Relaxed structures: Cd3HgSTe3

In Cd3HgSTe3, every Hg atom was replaced by Mg or Zn. Each began in the structure of Cd3HgSTe3, and the atoms and the lattice relaxed within its symmetry.

Cd3HgSTe3 (P3m1), relaxed in r2SCAN (our DFT code):
{"group": "P3m1", "cell": {"a": 4.523, "c": 14.774}, "sites": [["Cd", "1b", "1/3", "2/3", 0.0182], ["Cd", "1b", "1/3", "2/3", 0.4939], ["Cd", "1c", "2/3", "1/3", 0.2317], ["Hg", "1c", "2/3", "1/3", 0.7567], ["S", "1b", "1/3", "2/3", 0.1906], ["Te", "1b", "1/3", "2/3", 0.686], ["Te", "1c", "2/3", "1/3", 0.4245], ["Te", "1c", "2/3", "1/3", 0.9484]]}

Cd3MgSTe3 (P3m1), relaxed in r2SCAN (our DFT code):
{"group": "P3m1", "cell": {"a": 4.501, "c": 14.717}, "sites": [["Cd", "1b", "1/3", "2/3", 0.0171], ["Cd", "1b", "1/3", "2/3", 0.4968], ["Cd", "1c", "2/3", "1/3", 0.2322], ["Mg", "1c", "2/3", "1/3", 0.7544], ["S", "1b", "1/3", "2/3", 0.1899], ["Te", "1b", "1/3", "2/3", 0.6893], ["Te", "1c", "2/3", "1/3", 0.4255], ["Te", "1c", "2/3", "1/3", 0.9448]]}

Cd3MgSTe3 (P3m1), relaxed in PBEsol (our DFT code):
{"group": "P3m1", "cell": {"a": 4.46, "c": 14.603}, "sites": [["Cd", "1b", "1/3", "2/3", 0.0179], ["Cd", "1b", "1/3", "2/3", 0.4961], ["Cd", "1c", "2/3", "1/3", 0.2321], ["Mg", "1c", "2/3", "1/3", 0.7547], ["S", "1b", "1/3", "2/3", 0.1905], ["Te", "1b", "1/3", "2/3", 0.6878], ["Te", "1c", "2/3", "1/3", 0.4251], ["Te", "1c", "2/3", "1/3", 0.9458]]}

Cd3MgSTe3 (P3m1), relaxed in LDA (SIESTA):
{"group": "P3m1", "cell": {"a": 4.42, "c": 14.492}, "sites": [["Cd", "1b", "1/3", "2/3", 0.0191], ["Cd", "1b", "1/3", "2/3", 0.4955], ["Cd", "1c", "2/3", "1/3", 0.2315], ["Mg", "1c", "2/3", "1/3", 0.7548], ["S", "1b", "1/3", "2/3", 0.1913], ["Te", "1b", "1/3", "2/3", 0.6871], ["Te", "1c", "2/3", "1/3", 0.4244], ["Te", "1c", "2/3", "1/3", 0.9463]]}

Cd3ZnSTe3 (P3m1), relaxed in r2SCAN (our DFT code):
{"group": "P3m1", "cell": {"a": 4.428, "c": 14.588}, "sites": [["Cd", "1b", "1/3", "2/3", 0.0125], ["Cd", "1b", "1/3", "2/3", 0.5035], ["Cd", "1c", "2/3", "1/3", 0.2326], ["S", "1b", "1/3", "2/3", 0.1865], ["Te", "1b", "1/3", "2/3", 0.6974], ["Te", "1c", "2/3", "1/3", 0.4272], ["Te", "1c", "2/3", "1/3", 0.9362], ["Zn", "1c", "2/3", "1/3", 0.7543]]}

Cd3ZnSTe3 (P3m1), relaxed in PBEsol (our DFT code):
{"group": "P3m1", "cell": {"a": 4.386, "c": 14.445}, "sites": [["Cd", "1b", "1/3", "2/3", 0.0127], ["Cd", "1b", "1/3", "2/3", 0.5035], ["Cd", "1c", "2/3", "1/3", 0.2324], ["S", "1b", "1/3", "2/3", 0.1868], ["Te", "1b", "1/3", "2/3", 0.6972], ["Te", "1c", "2/3", "1/3", 0.4271], ["Te", "1c", "2/3", "1/3", 0.9362], ["Zn", "1c", "2/3", "1/3", 0.754]]}

Cd3ZnSTe3 (P3m1), relaxed in LDA (SIESTA):
{"group": "P3m1", "cell": {"a": 4.355, "c": 14.33}, "sites": [["Cd", "1b", "1/3", "2/3", 0.0141], ["Cd", "1b", "1/3", "2/3", 0.5026], ["Cd", "1c", "2/3", "1/3", 0.2318], ["S", "1b", "1/3", "2/3", 0.1879], ["Te", "1b", "1/3", "2/3", 0.6963], ["Te", "1c", "2/3", "1/3", 0.4265], ["Te", "1c", "2/3", "1/3", 0.9371], ["Zn", "1c", "2/3", "1/3", 0.7537]]}
